Magnetic moments of Cs6K3MnSb4 (P63/mmc)

The starting structure is that of Cs6K3AlSb4 (P63/mmc), with Al replaced by Mn.

VASP relaxed the atoms and the lattice in PBE, with PBE PAW potentials (K_sv, Mn_pv, Sb, Cs_sv), a 520 eV cutoff, Gaussian smearing of 0.1 eV and 3×3×2 k-points along the computed cell's own vectors. The spins are collinear and spin–orbit coupling is left out, so no moment has an orbital part. An atom's moment is the part within a sphere round it, so the atoms' moments needn't add up to the cell's. In a test, such moments on V to Ni lay typically 0.2 to 0.4 μB from measured ordered moments. In a test, a search of spin orders like the one below ended with antiparallel spins for three in four known antiferromagnets, and with parallel ones for seven in eight ferromagnets.

Computing times, on virtual CPUs of a shared server
Method | k-points | Work | Runs | Total CPU time
PBE (VASP) | 3×3×2 | 1 cell of 28 atoms, relaxed | 3 | 4.5 h
A total includes any relaxation, mostly from another method's geometry, and further runs for band edges, spin states, other properties or references, whose cells and meshes can differ.

The PBE formation energy is against the pure elements, each relaxed by the same method, and has no fitted corrections. In a test on known compounds, such values lay typically 0.05 eV per atom from measured enthalpies, and over 0.18 in one case of ten. It doesn't show whether the crystal is stable against other compounds.

The crystal is hexagonal (P63/mmc). Its 28-atom cell in POSCAR format:
Cs6K3MnSb4
1.0
11.1789 0 0
-5.5895 9.6812 0
0 0 11.7054
K Mn Sb Cs
6 2 8 12
Direct
0.1193 0.8807 0.25
0.1193 0.2387 0.25
0.8807 0.1193 0.75
0.2387 0.1193 0.75
0.8807 0.7613 0.75
0.7613 0.8807 0.25
0.6667 0.3333 0.75
0.3333 0.6667 0.25
0 0 0.5
0.5291 0.4709 0.75
0.9418 0.4709 0.75
0.0582 0.5291 0.25
0.4709 0.9418 0.25
0 0 0
0.5291 0.0582 0.75
0.4709 0.5291 0.25
0.79 0.5801 0.4566
0.4199 0.21 0.4566
0.79 0.21 0.4566
0.21 0.79 0.9566
0.5801 0.79 0.5434
0.21 0.4199 0.9566
0.5801 0.79 0.9566
0.79 0.5801 0.0434
0.79 0.21 0.0434
0.21 0.79 0.5434
0.21 0.4199 0.5434
0.4199 0.21 0.0434

Spin moments in μB, in the same order of atoms:
PBE: 0.00 0.00 0.00 0.00 0.00 0.00 3.81 3.81 −0.01 −0.06 −0.06 −0.06 −0.06 −0.01 −0.06 −0.06 0.00 0.00 0.00 0.00 0.00 0.00 0.00 0.00 0.00 0.00 0.00 0.00

Net spin moment of the 28-atom cell: PBE gives 8.00 μB
Formation energy: PBE gives −0.348 eV/atom
Volume: PBE gives 45.24 Å³ per atom

In PBE the state given has parallel spins, and no gap or one of under 0.1 eV. Its spins started with sizes of 4 μB on Mn. The crystal was first relaxed from a start with parallel spins, and one other pattern of signs was then tried at that geometry. The first state is the one given. The other had antiparallel spins that cancel, and lay 16 meV per atom of Mn above it. An order that wasn't tried may lie lower. The relaxation kept the symmetry of the atoms and their starting spins. Any distortions of under 0.02 Å were then averaged out.